Crystal record: Nb6TlIn (Pm-3)

This crystal was built from Nb3In (Pm-3n) by replacing 50% of the In by Cd in an ordered pattern, then replacing Cd by Tl.

Structure relaxed by PBEsol in the program GPAW. Also run on that structure: LAK (VASP). Relaxed separately: the machine-learned potential PET-OMat-S.

Computing times, on virtual CPUs of a shared server
Method | k-points | One run
PBEsol (GPAW) | 7×7×7 | 92 s on 2 CPUs
LAK (VASP) | 7×7×7 | not given
PET-OMat-S | n/a | under 1 s on 1 CPU
One run is the wall time to compute the 8-atom cell from scratch, at fixed geometry with those k-points, plus any analysis of its bands, orbitals and charges, which differs between methods.

The density of states is a broadened average over interpolated bands, and can be 20% or more from the value at the Fermi level itself.

The crystal is cubic (Pm-3). Its primitive cell in extended XYZ format, in Å:
8
Lattice="5.2628 0 0 0 5.2628 0 0 0 5.2628" pbc="T T T"
Nb 0 3.943 2.631
Nb 0 1.32 2.631
Nb 3.943 2.631 0
Nb 1.32 2.631 0
Nb 2.631 0 3.943
Nb 2.631 0 1.32
Tl 0 0 0
In 2.631 2.631 2.631

Formation energy (eV/atom): PBEsol gives 0.047, PET-OMat-S gives 0.109
Volume per atom (Å³): PBEsol gives 18.22, PET-OMat-S gives 19.16
Density of states at E_F (states/eV per atom): PBEsol gives 1.50, LAK gives 1.31

It has no band gap in PBEsol, and the states at the Fermi level are mainly Nb d.

At 0 K, PET-OMat-S finds it unstable against strain. In PBEsol it is unstable against its elements.